Na3Cl2Br (Immm)

This crystal was derived from K3Cl2Br (Immm; itself made from KCl by substitution) by replacing K by Na.

How was it computed?
We optimised the atoms and lattice with plane-wave PBE in VASP, keeping the symmetry. We then ran SCAN (GPAW) on the result. For comparison we relaxed it with the machine-learned potential PET-OMat-S+D3(BJ).

The formation energy's elemental references include the Br2 molecule.

Where are the atoms?
Orthorhombic, Immm (No. 71), with a = 4.097 Å, b = 5.817 Å, c = 12.309 Å
Cl 4j (1/2, 0, 0.1665)
Na 4i (0, 0, 0.3245), 2a (0, 0, 0)
Br 2d (0, 1/2, 0)

Na has 2 Br at 2.91 to 2.98 and 4 Cl at 2.82 to 2.91 Å.

What is known of its stability?
At 0 K, PBE finds no imaginary vibration at the zone centre.

What does the calculation predict?
Band gap (eV): PBE gives 4.43, SCAN gives 5.13
Formation energy (eV/atom): PBE gives −1.766, PET-OMat-S+D3(BJ) gives −1.992
Volume per atom (Å³): PBE gives 24.44, PET-OMat-S+D3(BJ) gives 23.00
Mean static permittivity: PBE gives 6.9
Bulk modulus (GPa): PBE gives 23, PET-OMat-S+D3(BJ) gives 26
Harmonic-mean electron mass (m_e): PBE gives 0.375
Mean electronic permittivity: PBE gives 2.60
Shear modulus (GPa): PBE gives 13, PET-OMat-S+D3(BJ) gives 16
Highest TO phonon at Γ (cm⁻¹): PBE gives 177, PET-OMat-S+D3(BJ) gives 200

In PBE the gap is direct; the valence edge is mainly Br p; the conduction edge is mainly Na s and Cl s.

Computing times, on virtual CPUs of a shared server
Method | k-points | One run
PBE (VASP) | 6×6×6 | not given
SCAN (GPAW) | 6×6×6 | 6 min on 2 CPUs
PET-OMat-S+D3(BJ) | n/a | under 1 s on 1 CPU
One run is the wall time to compute the 6-atom cell from scratch, at fixed geometry with those k-points, plus any analysis of its bands, orbitals and charges, which differs between methods.